Relaxed structures: CsUZrTe5

Shear strain was applied to CsUZrTe5 between [001] and [010]. The strain is the decrease of the right angle between them, in hundredths of a radian. Only the atoms relaxed in the strained cells.

CsUZrTe5 (Pmma), spin-polarized, relaxed in r2SCAN:
{"group": "Pmma", "cell": {"a": 6.418, "b": 8.553, "c": 10.644}, "sites": [["Cs", "2f", 0.25, 0.5, 0.7838], ["Te", "2e", 0.25, 0, 0.7744], ["Te", "4h", 0, 0.2467, 0.5], ["Te", "4k", 0.25, 0.2431, 0.1208], ["U", "2e", 0.25, 0, 0.343], ["Zr", "2a", 0, 0, 0]]}

CsUZrTe5 (Pmma), +0.75% shear strain between [001] and [010], spin-polarized, relaxed in PBEsol:
{"group": "P2_1/m", "cell": {"a": 8.29, "b": 6.198, "c": 10.299, "beta": 90.43}, "sites": [["Cs", "2e", 0.4998, 0.25, 0.214], ["Te", "2e", 0.0004, 0.75, 0.7632], ["Te", "2e", 0.2549, 0.75, 0.1225], ["Te", "2e", 0.2552, 0.25, 0.8805], ["Te", "4f", 0.2464, 0.0002, 0.5009], ["U", "2e", 0.0003, 0.25, 0.6667], ["Zr", "2a", 0, 0, 0]]}

CsUZrTe5 (Pmma), +0.75% shear strain between [001] and [010], spin-polarized, relaxed in r2SCAN:
{"group": "P2_1/m", "cell": {"a": 8.553, "b": 6.418, "c": 10.643, "beta": 90.43}, "sites": [["Cs", "2e", 0.4996, 0.25, 0.2163], ["Te", "2e", 0.0003, 0.75, 0.7744], ["Te", "2e", 0.243, 0.75, 0.1223], ["Te", "2e", 0.2432, 0.25, 0.8807], ["Te", "4f", 0.2468, 0.0003, 0.5009], ["U", "2e", 0.0002, 0.25, 0.6569], ["Zr", "2a", 0, 0, 0]]}

CsUZrTe5 (Pmma), +1.5% shear strain between [001] and [010], spin-polarized, relaxed in PBEsol:
{"group": "P2_1/m", "cell": {"a": 8.291, "b": 6.198, "c": 10.3, "beta": 90.86}, "sites": [["Cs", "2e", 0.4995, 0.25, 0.214], ["Te", "2e", 0.0008, 0.75, 0.7632], ["Te", "2e", 0.2547, 0.75, 0.1241], ["Te", "2e", 0.2554, 0.25, 0.882], ["Te", "4f", 0.2464, 0.0003, 0.5017], ["U", "2e", 0.0007, 0.25, 0.6667], ["Zr", "2a", 0, 0, 0]]}

CsUZrTe5 (Pmma), +1.5% shear strain between [001] and [010], spin-polarized, relaxed in r2SCAN:
{"group": "P2_1/m", "cell": {"a": 8.553, "b": 6.418, "c": 10.643, "beta": 90.86}, "sites": [["Cs", "2e", 0.4991, 0.25, 0.2163], ["Te", "2e", 0.0003, 0.75, 0.7744], ["Te", "2e", 0.2429, 0.75, 0.1236], ["Te", "2e", 0.2432, 0.25, 0.882], ["Te", "4f", 0.2468, 0.001, 0.5018], ["U", "2e", 0.0002, 0.25, 0.6569], ["Zr", "2a", 0, 0, 0]]}

CsUZrTe5 (Pmma), +2.25% shear strain between [001] and [010], spin-polarized, relaxed in PBEsol:
{"group": "P2_1/m", "cell": {"a": 8.291, "b": 6.198, "c": 10.3, "beta": 91.29}, "sites": [["Cs", "2e", 0.4992, 0.25, 0.214], ["Te", "2e", 0.0013, 0.75, 0.7632], ["Te", "2e", 0.2546, 0.75, 0.1256], ["Te", "2e", 0.2555, 0.25, 0.8834], ["Te", "4f", 0.2464, 0.0006, 0.5026], ["U", "2e", 0.0009, 0.25, 0.6667], ["Zr", "2a", 0, 0, 0]]}

CsUZrTe5 (Pmma), +2.25% shear strain between [001] and [010], spin-polarized, relaxed in r2SCAN:
{"group": "P2_1/m", "cell": {"a": 8.553, "b": 6.418, "c": 10.643, "beta": 91.29}, "sites": [["Cs", "2e", 0.4984, 0.25, 0.2161], ["Te", "2e", 0.0006, 0.75, 0.7745], ["Te", "2e", 0.2429, 0.75, 0.1251], ["Te", "2e", 0.2433, 0.25, 0.8833], ["Te", "4f", 0.2469, 0.0014, 0.5028], ["U", "2e", 0.0002, 0.25, 0.6569], ["Zr", "2a", 0, 0, 0]]}
